Relaxed structures: Pt6Ni5Si

In Pt6Ni5Si, one Ni atom in 15 (site 3 of 3) was replaced by Fe or Ag. All runs used one cell of 36 atoms, in which the atoms and the lattice relaxed.

Pt6Ni5Si (C2/m), spin-polarized, relaxed in r2SCAN (doubtful: the run may have ended in a false, metastable or unconverged electronic or spin state):
{"group": "C2/m", "cell": {"a": 3.865, "b": 11.601, "c": 7.033, "beta": 90.03}, "sites": [["Ni", "2a", 0, 0, 0], ["Ni", "4g", 0, 0.3372, 0], ["Ni", "4h", 0, 0.3279, 0.5], ["Pt", "4i", 0, 0.5, 0.2652], ["Pt", "8j", 0, 0.1657, 0.7483], ["Si", "2c", 0, 0, 0.5]]}

Pt6Ni5Si (C2/m), spin-polarized, relaxed in PBEsol:
{"group": "C2/m", "cell": {"a": 3.835, "b": 11.538, "c": 6.99, "beta": 90.01}, "sites": [["Ni", "2a", 0, 0, 0], ["Ni", "4g", 0, 0.338, 0], ["Ni", "4h", 0, 0.3274, 0.5], ["Pt", "4i", 0, 0.5, 0.2643], ["Pt", "8j", 0, 0.1661, 0.7498], ["Si", "2c", 0, 0, 0.5]]}

Fe substituting for Ni (site 3 of 3) in Pt6Ni5Si (C2/m), 1 in 15, spin-polarized, relaxed in r2SCAN (doubtful: the run may have ended in a false, metastable or unconverged electronic or spin state):
36
Lattice="-3.8794 0 7.0381 5.8225 -5.8202 0.0018 5.8225 5.8202 0.0018" pbc="T T T"
Ni 1.928 -1.913 0.013
Ni 9.704 -1.926 0.003
Ni 0.018 -0.021 0.029
Ni 3.882 0.007 0.001
Ni 1.961 1.927 0.01
Ni 9.704 1.92 0.003
Pt 7.758 1.91 1.736
Pt 5.833 -3.893 1.787
Pt 3.876 -1.931 1.769
Pt 7.761 -1.922 1.75
Pt 5.814 -0.004 1.781
Pt 9.712 -0.004 1.821
Pt 3.887 1.935 1.793
Pt 5.82 3.895 1.823
Pt 1.951 0.003 1.936
Ni 3.856 -3.853 3.516
Fe 1.942 -2.096 3.52
Ni 5.837 -1.971 3.508
Si -0.052 0.043 3.511
Si 3.936 0.043 3.529
Si 7.764 -0.009 3.522
Ni 5.85 1.967 3.526
Ni 1.942 2.059 3.52
Ni 3.87 3.85 3.534
Pt 1.933 0.003 5.105
Pt 3.887 -1.926 5.219
Pt 5.817 -0.004 5.223
Pt -0.003 1.935 5.248
Pt 1.949 -3.91 5.306
Pt 0.008 -1.931 5.271
Pt -1.93 -0.004 5.259
Pt 3.874 1.927 5.255
Pt 1.945 3.898 5.292
Ni 1.956 -1.913 7.027
Ni 3.866 -0.021 7.012
Ni 1.923 1.927 7.031

Fe substituting for Ni (site 3 of 3) in Pt6Ni5Si (C2/m), 1 in 15, spin-polarized, relaxed in PBEsol:
36
Lattice="-3.8347 0 7.01 5.7518 -5.7745 -0.0002 5.7518 5.7745 -0.0002" pbc="T T T"
Ni 1.901 -1.864 0.005
Ni 9.586 -1.889 0
Ni 3.835 0.008 0
Ni 1.936 1.883 0.005
Ni 9.586 1.875 0
Ni 5.762 5.752 0.019
Pt 3.835 -1.915 1.747
Pt 7.662 1.913 1.71
Pt 5.752 -3.859 1.752
Pt 7.669 -1.919 1.751
Pt 5.754 -0.001 1.842
Pt 9.577 -0.003 1.838
Pt 3.84 1.919 1.77
Pt 5.749 3.864 1.782
Pt 1.924 -0.003 1.885
Ni 3.795 -3.783 3.495
Fe 1.917 -2.074 3.505
Ni 5.756 -1.985 3.498
Si -0.035 0.04 3.5
Si 3.869 0.04 3.51
Si 7.669 -0.006 3.505
Ni 1.917 2.008 3.505
Ni 5.791 1.992 3.514
Ni 3.83 3.789 3.512
Pt 1.91 -0.003 5.124
Pt 3.837 -1.91 5.228
Pt -1.919 -0.001 5.168
Pt 5.761 -0.003 5.172
Pt -0.006 1.919 5.24
Pt 1.924 -3.861 5.3
Pt -0.001 -1.915 5.262
Pt 3.834 1.915 5.257
Pt 1.917 3.856 5.258
Ni 1.933 -1.864 7.004
Ni 3.824 -0.022 6.99
Ni 1.898 1.883 7.004

Ag substituting for Ni (site 3 of 3) in Pt6Ni5Si (C2/m), 1 in 15, spin-polarized, relaxed in r2SCAN (doubtful: the run may have ended in a false, metastable or unconverged electronic or spin state):
36
Lattice="-3.9044 0 7.0557 5.843 -5.8518 -0.0074 5.843 5.8518 -0.0074" pbc="T T T"
Ni 5.904 -1.925 -0.003
Ni 9.738 -1.914 -0.012
Ni 3.895 0.03 -0.005
Ni 7.79 -0.045 0
Ni 9.738 1.875 -0.012
Ni 1.971 1.955 -0.003
Ni 5.82 1.955 -0.007
Pt 3.93 -1.965 1.656
Pt 1.959 0.019 1.726
Pt 7.778 1.879 1.697
Pt 5.799 3.904 1.698
Pt 5.854 -3.921 1.753
Pt 3.896 1.955 1.779
Pt 7.797 -1.932 1.86
Pt 5.823 -0.009 1.901
Pt 9.73 -0.011 1.852
Ni 3.897 -3.837 3.499
Ag 1.943 -1.993 3.523
Ni 5.781 -2.032 3.504
Si -0.023 0.121 3.528
Si 3.909 0.121 3.518
Si 7.786 0.058 3.515
Ni 1.943 1.927 3.523
Ni 5.833 2.015 3.54
Ni 3.948 3.82 3.534
Pt -1.936 -0.009 5.145
Pt 5.842 -0.011 5.179
Pt 1.932 3.92 5.179
Pt 1.952 -3.973 5.341
Pt 3.93 -1.948 5.34
Pt 1.928 0.019 5.32
Pt 3.876 1.931 5.285
Pt -0.01 1.955 5.267
Pt -0.044 -1.965 5.39
Ni 3.825 3.927 7.041
Ni 1.94 5.806 7.039

Ag substituting for Ni (site 3 of 3) in Pt6Ni5Si (C2/m), 1 in 15, spin-polarized, relaxed in PBEsol:
36
Lattice="-3.8431 0 7.0282 5.7649 -5.8074 0.0001 5.7649 5.8074 0.0001" pbc="T T T"
Ni 1.864 -1.877 0.002
Ni 9.608 -1.869 0
Ni 3.843 0.032 0
Ni 7.699 -0.036 0.003
Ni 9.608 1.811 0
Ni 5.743 1.906 0.002
Pt 3.868 -1.954 1.642
Pt 5.773 -3.879 1.731
Pt 7.679 1.867 1.69
Pt 5.726 3.868 1.708
Pt 7.693 -1.919 1.807
Pt 1.926 0.021 1.799
Pt 3.839 1.943 1.76
Pt 5.743 -0.01 1.87
Pt 9.62 -0.015 1.891
Ni 3.869 -3.807 3.503
Ag 1.922 -2.02 3.514
Ni 5.719 -2.022 3.491
Si 0.002 0.115 3.52
Si 3.841 0.115 3.509
Si 7.687 0.054 3.514
Ni 1.922 1.979 3.514
Ni 5.739 2 3.526
Ni 3.889 3.786 3.537
Pt 5.753 -0.015 5.138
Pt -1.9 -0.01 5.158
Pt 1.917 0.021 5.23
Pt 1.915 3.888 5.221
Pt 1.929 -3.941 5.339
Pt 3.883 -1.939 5.321
Pt 0.005 1.943 5.268
Pt 3.835 1.928 5.298
Pt -0.024 -1.954 5.386
Ni 1.979 -1.877 7.027
Ni -1.9 1.906 7.026
Ni 1.909 5.772 7.026
